Relaxed structures: KHfS2

In KHfS2, a fraction x of the Hf atoms was replaced by Ti. Every composition used one cell of 16 atoms with 4 of these sites, and the atoms and the lattice relaxed.

KHfS2 (R-3m), relaxed in PBEsol (VASP):
{"group": "R-3m", "cell": {"a": 3.653, "c": 22.043}, "sites": [["Hf", "3b", 0, 0, 0.5], ["K", "3a", 0, 0, 0], ["S", "6c", 0, 0, 0.2334]]}

K4Hf3TiS8 (R-3m), relaxed in PBEsol (VASP):
{"group": "R-3m", "cell": {"a": 7.265, "c": 21.984}, "sites": [["Hf", "9d", 0, 0.5, 0.5], ["K", "3a", 0, 0, 0], ["K", "9e", 0, 0.5, 0], ["S", "6c", 0, 0, 0.2337], ["S", "18h", 0.0054, 0.5027, 0.2324], ["Ti", "3b", 0, 0, 0.5]]}

K2HfTiS4 (P2/m), relaxed in r2SCAN (VASP):
{"group": "P2/m", "cell": {"a": 6.335, "b": 3.672, "c": 7.647, "beta": 106.15}, "sites": [["Hf", "1g", 0.5, 0, 0.5], ["K", "1a", 0, 0, 0], ["K", "1e", 0.5, 0.5, 0], ["S", "2m", 0.227, 0, 0.6925], ["S", "2n", 0.2642, 0.5, 0.3039], ["Ti", "1f", 0, 0.5, 0.5]]}

K2HfTiS4 (P2/m), relaxed in PBEsol (VASP):
{"group": "P2/m", "cell": {"a": 6.241, "b": 3.615, "c": 7.602, "beta": 105.96}, "sites": [["Hf", "1g", 0.5, 0, 0.5], ["K", "1a", 0, 0, 0], ["K", "1e", 0.5, 0.5, 0], ["S", "2m", 0.2255, 0, 0.6939], ["S", "2n", 0.2615, 0.5, 0.3021], ["Ti", "1f", 0, 0.5, 0.5]]}

K4HfTi3S8 (R-3m), relaxed in PBEsol (VASP):
{"group": "R-3m", "cell": {"a": 7.158, "c": 21.873}, "sites": [["Hf", "3b", 0, 0, 0.5], ["K", "3a", 0, 0, 0], ["K", "9e", 0, 0.5, 0], ["S", "6c", 0, 0, 0.2302], ["S", "18h", 0.0063, 0.5032, 0.7685], ["Ti", "9d", 0, 0.5, 0.5]]}

KTiS2 (R-3m), relaxed in r2SCAN (VASP):
{"group": "R-3m", "cell": {"a": 3.602, "c": 21.922}, "sites": [["K", "3a", 0, 0, 0], ["S", "6c", 0, 0, 0.23], ["Ti", "3b", 0, 0, 0.5]]}

KTiS2 (R-3m), relaxed in PBEsol (VASP):
{"group": "R-3m", "cell": {"a": 3.541, "c": 21.82}, "sites": [["K", "3a", 0, 0, 0], ["S", "6c", 0, 0, 0.2305], ["Ti", "3b", 0, 0, 0.5]]}
